Computed properties of Au5GaSb (P4/mmm)

This crystal was built from Au5SiSb (P4/mmm) by replacing Si by Ga.

How was it computed?
PBEsol: plane-wave DFT (our DFT code), gave the structure
MACE-MPA-0: machine-learned potential, relaxed for itself
r2SCAN: meta-GGA DFT (our DFT code), relaxed for itself
vdW-DF2: plane-wave DFT (VASP), relaxed for itself

Computing times, on virtual CPUs of a shared AMD EPYC server
Method | k-points | One run
PBEsol (our DFT code) | 8×8×5 | 28 s on 1 CPU
vdW-DF2 (VASP) | 8×8×5 | not given
r2SCAN (our DFT code) | 8×8×5 | 49 s on 1 CPU
MACE-MPA-0 | n/a | under 1 s on 1 CPU
One run is the wall time to compute the 7-atom cell from scratch, at fixed geometry with those k-points, plus any analysis of its bands, orbitals and charges, which differs between methods.

PBEsol: This metal's shear constants change too much with the k-mesh or smearing to give. vdW-DF2 is the second nonlocal van der Waals functional, made for molecules. The density of states is a broadened average over interpolated bands, and can be 20% or more from the value at the Fermi level itself.

Where are the atoms?
The crystal is tetragonal (P4/mmm). Its primitive cell in POSCAR format:
Au5GaSb
1.0
4.3599 0 0
0 4.3599 0
0 0 6.877
Ga Sb Au
1 1 5
Direct
0 0 0.5
0.5 0.5 0
0 0 0
0 0.5 0.2907
0 0.5 0.7093
0.5 0 0.2907
0.5 0 0.7093

What is known of its stability?
At 0 K, PBEsol in the program Quantum ESPRESSO finds no imaginary vibration at the zone centre.

What does the calculation predict?
Property | PBEsol | MACE-MPA-0 | r2SCAN | vdW-DF2
Formation energy (eV/atom) | −0.045 | −0.041 | −0.009 | −0.016
Volume per atom (Å³) | 18.67 | 19.64 | 19.17 | 22.50
Bulk modulus (GPa) | 127 | 101 | n/a | n/a
Density of states at E_F (states/eV per atom) | 0.26 | n/a | 0.26 | 0.31
Highest phonon at Γ (cm⁻¹) | 190 | 169 | n/a | n/a

It has no band gap in PBEsol.